Relaxed structures: SrPd2

In SrPd2, one Pd atom in 16 was replaced by Co or Ag. All runs used one cell of 24 atoms, in which the atoms and the lattice relaxed.

SrPd2 (Fd-3m), relaxed in WC (SIESTA):
{"group": "Fd-3m", "origin": 2, "cell": {"a": 7.766}, "sites": [["Pd", "16d", 0, 0, 0.5], ["Sr", "8a", 0.125, 0.125, 0.125]]}

Co substituting for Pd in SrPd2 (Fd-3m), 1 in 16, relaxed in PBEsol (VASP):
{"group": "R-3m", "cell": {"a": 11.017, "c": 13.278}, "sites": [["Co", "3b", 0, 0, 0.5], ["Pd", "9d", 0, 0.5, 0.5], ["Pd", "18f", 0, 0.2499, 0], ["Pd", "18h", 0.0828, 0.1657, 0.659], ["Sr", "6c", 0, 0, 0.127], ["Sr", "18h", 0.0016, 0.5008, 0.875]]}

Co substituting for Pd in SrPd2 (Fd-3m), 1 in 16, relaxed in WC (SIESTA):
{"group": "R-3m", "cell": {"a": 10.999, "c": 13.25}, "sites": [["Co", "3b", 0, 0, 0.5], ["Pd", "9d", 0, 0.5, 0.5], ["Pd", "18f", 0, 0.25, 0], ["Pd", "18h", 0.0829, 0.1657, 0.6586], ["Sr", "6c", 0, 0, 0.1269], ["Sr", "18h", 0.002, 0.501, 0.875]]}

Ag substituting for Pd in SrPd2 (Fd-3m), 1 in 16, relaxed in PBEsol (VASP):
{"group": "R-3m", "cell": {"a": 11.057, "c": 13.485}, "sites": [["Ag", "3b", 0, 0, 0.5], ["Pd", "9d", 0, 0.5, 0.5], ["Pd", "18f", 0, 0.2502, 0], ["Pd", "18h", 0.0837, 0.1674, 0.6669], ["Sr", "6c", 0, 0, 0.1239], ["Sr", "18h", 0.0038, 0.5019, 0.8751]]}

Ag substituting for Pd in SrPd2 (Fd-3m), 1 in 16, relaxed in WC (SIESTA):
{"group": "R-3m", "cell": {"a": 11.036, "c": 13.458}, "sites": [["Ag", "3b", 0, 0, 0.5], ["Pd", "9d", 0, 0.5, 0.5], ["Pd", "18f", 0, 0.2502, 0], ["Pd", "18h", 0.0837, 0.1674, 0.6671], ["Sr", "6c", 0, 0, 0.1237], ["Sr", "18h", 0.0042, 0.5021, 0.8751]]}
